Relaxed structures: AgCuAl2O4

Biaxial strain was applied to AgCuAl2O4 in the (0001) plane. Positive strain is tensile. Indices refer to the conventional cell of the ordered crystal (P-6m2). The atoms and the rest of the lattice relaxed, so that the only stress is the imposed one.

AgCuAl2O4 (P-6m2), relaxed in LDA+U (our DFT code):
{"group": "P-6m2", "cell": {"a": 2.835, "c": 11.652}, "sites": [["Ag", "1e", "2/3", "1/3", 0], ["Al", "2h", "1/3", "2/3", 0.2591], ["Cu", "1b", 0, 0, 0.5], ["O", "2g", 0, 0, 0.341], ["O", "2i", "2/3", "1/3", 0.1773]]}

AgCuAl2O4 (P-6m2), relaxed in r2SCAN+rVV10 (our DFT code):
{"group": "P-6m2", "cell": {"a": 2.855, "c": 11.754}, "sites": [["Ag", "1e", "2/3", "1/3", 0], ["Al", "2h", "1/3", "2/3", 0.2605], ["Cu", "1b", 0, 0, 0.5], ["O", "2g", 0, 0, 0.3422], ["O", "2i", "2/3", "1/3", 0.1791]]}

AgCuAl2O4 (P-6m2), -1.2% biaxial strain in the (0001) plane, relaxed in r2SCAN (our DFT code):
{"group": "P-6m2", "cell": {"a": 2.83, "c": 11.815}, "sites": [["Ag", "1e", "2/3", "1/3", 0], ["Al", "2h", "1/3", "2/3", 0.2605], ["Cu", "1b", 0, 0, 0.5], ["O", "2g", 0, 0, 0.3425], ["O", "2i", "2/3", "1/3", 0.1788]]}

AgCuAl2O4 (P-6m2), -1.2% biaxial strain in the (0001) plane, relaxed in PBEsol (VASP):
{"group": "P-6m2", "cell": {"a": 2.833, "c": 11.774}, "sites": [["Ag", "1e", "2/3", "1/3", 0], ["Al", "2h", "1/3", "2/3", 0.2598], ["Cu", "1b", 0, 0, 0.5], ["O", "2g", 0, 0, 0.3424], ["O", "2i", "2/3", "1/3", 0.1776]]}

AgCuAl2O4 (P-6m2), -1.2% biaxial strain in the (0001) plane, relaxed in LDA+U (our DFT code):
{"group": "P-6m2", "cell": {"a": 2.801, "c": 11.694}, "sites": [["Ag", "1e", "2/3", "1/3", 0], ["Al", "2h", "1/3", "2/3", 0.2591], ["Cu", "1b", 0, 0, 0.5], ["O", "2g", 0, 0, 0.3415], ["O", "2i", "2/3", "1/3", 0.1768]]}

AgCuAl2O4 (P-6m2), -1.2% biaxial strain in the (0001) plane, relaxed in r2SCAN+rVV10 (our DFT code):
{"group": "P-6m2", "cell": {"a": 2.82, "c": 11.794}, "sites": [["Ag", "1e", "2/3", "1/3", 0], ["Al", "2h", "1/3", "2/3", 0.2604], ["Cu", "1b", 0, 0, 0.5], ["O", "2g", 0, 0, 0.3426], ["O", "2i", "2/3", "1/3", 0.1785]]}

AgCuAl2O4 (P-6m2), -2.4% biaxial strain in the (0001) plane, relaxed in r2SCAN (our DFT code):
{"group": "P-6m2", "cell": {"a": 2.795, "c": 11.854}, "sites": [["Ag", "1e", "2/3", "1/3", 0], ["Al", "2h", "1/3", "2/3", 0.2605], ["Cu", "1b", 0, 0, 0.5], ["O", "2g", 0, 0, 0.3429], ["O", "2i", "2/3", "1/3", 0.1783]]}

AgCuAl2O4 (P-6m2), -2.4% biaxial strain in the (0001) plane, relaxed in PBEsol (VASP):
{"group": "P-6m2", "cell": {"a": 2.799, "c": 11.817}, "sites": [["Ag", "1e", "2/3", "1/3", 0], ["Al", "2h", "1/3", "2/3", 0.2598], ["Cu", "1b", 0, 0, 0.5], ["O", "2g", 0, 0, 0.3429], ["O", "2i", "2/3", "1/3", 0.1771]]}

AgCuAl2O4 (P-6m2), -2.4% biaxial strain in the (0001) plane, relaxed in LDA+U (our DFT code):
{"group": "P-6m2", "cell": {"a": 2.767, "c": 11.736}, "sites": [["Ag", "1e", "2/3", "1/3", 0], ["Al", "2h", "1/3", "2/3", 0.2591], ["Cu", "1b", 0, 0, 0.5], ["O", "2g", 0, 0, 0.342], ["O", "2i", "2/3", "1/3", 0.1763]]}

AgCuAl2O4 (P-6m2), -2.4% biaxial strain in the (0001) plane, relaxed in r2SCAN+rVV10 (our DFT code):
{"group": "P-6m2", "cell": {"a": 2.786, "c": 11.833}, "sites": [["Ag", "1e", "2/3", "1/3", 0], ["Al", "2h", "1/3", "2/3", 0.2604], ["Cu", "1b", 0, 0, 0.5], ["O", "2g", 0, 0, 0.343], ["O", "2i", "2/3", "1/3", 0.178]]}

AgCuAl2O4 (P-6m2), -3.6% biaxial strain in the (0001) plane, relaxed in r2SCAN (our DFT code):
{"group": "P-6m2", "cell": {"a": 2.761, "c": 11.893}, "sites": [["Ag", "1e", "2/3", "1/3", 0], ["Al", "2h", "1/3", "2/3", 0.2604], ["Cu", "1b", 0, 0, 0.5], ["O", "2g", 0, 0, 0.3433], ["O", "2i", "2/3", "1/3", 0.1778]]}

AgCuAl2O4 (P-6m2), -3.6% biaxial strain in the (0001) plane, relaxed in PBEsol (VASP):
{"group": "P-6m2", "cell": {"a": 2.765, "c": 11.859}, "sites": [["Ag", "1e", "2/3", "1/3", 0], ["Al", "2h", "1/3", "2/3", 0.2597], ["Cu", "1b", 0, 0, 0.5], ["O", "2g", 0, 0, 0.3433], ["O", "2i", "2/3", "1/3", 0.1765]]}

AgCuAl2O4 (P-6m2), -3.6% biaxial strain in the (0001) plane, relaxed in LDA+U (our DFT code):
{"group": "P-6m2", "cell": {"a": 2.733, "c": 11.777}, "sites": [["Ag", "1e", "2/3", "1/3", 0], ["Al", "2h", "1/3", "2/3", 0.2591], ["Cu", "1b", 0, 0, 0.5], ["O", "2g", 0, 0, 0.3425], ["O", "2i", "2/3", "1/3", 0.1758]]}

AgCuAl2O4 (P-6m2), -3.6% biaxial strain in the (0001) plane, relaxed in r2SCAN+rVV10 (our DFT code):
{"group": "P-6m2", "cell": {"a": 2.752, "c": 11.872}, "sites": [["Ag", "1e", "2/3", "1/3", 0], ["Al", "2h", "1/3", "2/3", 0.2603], ["Cu", "1b", 0, 0, 0.5], ["O", "2g", 0, 0, 0.3434], ["O", "2i", "2/3", "1/3", 0.1775]]}

AgCuAl2O4 (P-6m2), -3.6% biaxial strain in the (0001) plane, other dimensions held, relaxed in r2SCAN (our DFT code):
{"group": "P-6m2", "cell": {"a": 2.761, "c": 11.776}, "sites": [["Ag", "1e", "2/3", "1/3", 0], ["Al", "2h", "1/3", "2/3", 0.2603], ["Cu", "1b", 0, 0, 0.5], ["O", "2g", 0, 0, 0.3432], ["O", "2i", "2/3", "1/3", 0.1776]]}

AgCuAl2O4 (P-6m2), -3.6% biaxial strain in the (0001) plane, other dimensions held, relaxed in PBEsol (VASP):
{"group": "P-6m2", "cell": {"a": 2.765, "c": 11.731}, "sites": [["Ag", "1e", "2/3", "1/3", 0], ["Al", "2h", "1/3", "2/3", 0.2596], ["Cu", "1b", 0, 0, 0.5], ["O", "2g", 0, 0, 0.3431], ["O", "2i", "2/3", "1/3", 0.1764]]}

AgCuAl2O4 (P-6m2), -3.6% biaxial strain in the (0001) plane, other dimensions held, relaxed in LDA+U (our DFT code):
{"group": "P-6m2", "cell": {"a": 2.733, "c": 11.651}, "sites": [["Ag", "1e", "2/3", "1/3", 0], ["Al", "2h", "1/3", "2/3", 0.259], ["Cu", "1b", 0, 0, 0.5], ["O", "2g", 0, 0, 0.3424], ["O", "2i", "2/3", "1/3", 0.1757]]}

AgCuAl2O4 (P-6m2), -3.6% biaxial strain in the (0001) plane, other dimensions held, relaxed in r2SCAN+rVV10 (our DFT code):
{"group": "P-6m2", "cell": {"a": 2.752, "c": 11.754}, "sites": [["Ag", "1e", "2/3", "1/3", 0], ["Al", "2h", "1/3", "2/3", 0.2602], ["Cu", "1b", 0, 0, 0.5], ["O", "2g", 0, 0, 0.3433], ["O", "2i", "2/3", "1/3", 0.1773]]}
